Relaxed structures: RbLaF4

Biaxial strain was applied to RbLaF4 in the (0001) plane. Positive strain is tensile. Indices refer to the conventional cell of the ordered crystal (R-3m). The atoms and the rest of the lattice relaxed, so that the only stress is the imposed one.

RbLaF4 (R-3m), -0.8% biaxial strain in the (0001) plane, relaxed in LDA (GPAW):
{"group": "R-3m", "cell": {"a": 4.119, "c": 21.463}, "sites": [["F", "6c", 0, 0, 0.1411], ["F", "6c", 0, 0, 0.3949], ["La", "3b", 0, 0, 0.5], ["Rb", "3a", 0, 0, 0]]}

RbLaF4 (R-3m), +0.8% biaxial strain in the (0001) plane, relaxed in LDA (GPAW):
{"group": "R-3m", "cell": {"a": 4.185, "c": 21.15}, "sites": [["F", "6c", 0, 0, 0.143], ["F", "6c", 0, 0, 0.3937], ["La", "3b", 0, 0, 0.5], ["Rb", "3a", 0, 0, 0]]}

RbLaF4 (R-3m), +1.6% biaxial strain in the (0001) plane, relaxed in LDA (GPAW):
{"group": "R-3m", "cell": {"a": 4.218, "c": 20.997}, "sites": [["F", "6c", 0, 0, 0.1439], ["F", "6c", 0, 0, 0.393], ["La", "3b", 0, 0, 0.5], ["Rb", "3a", 0, 0, 0]]}

RbLaF4 (R-3m), +1.6% biaxial strain in the (0001) plane, other dimensions held, relaxed in LDA (GPAW):
{"group": "R-3m", "cell": {"a": 4.218, "c": 21.305}, "sites": [["F", "6c", 0, 0, 0.1442], ["F", "6c", 0, 0, 0.3942], ["La", "3b", 0, 0, 0.5], ["Rb", "3a", 0, 0, 0]]}
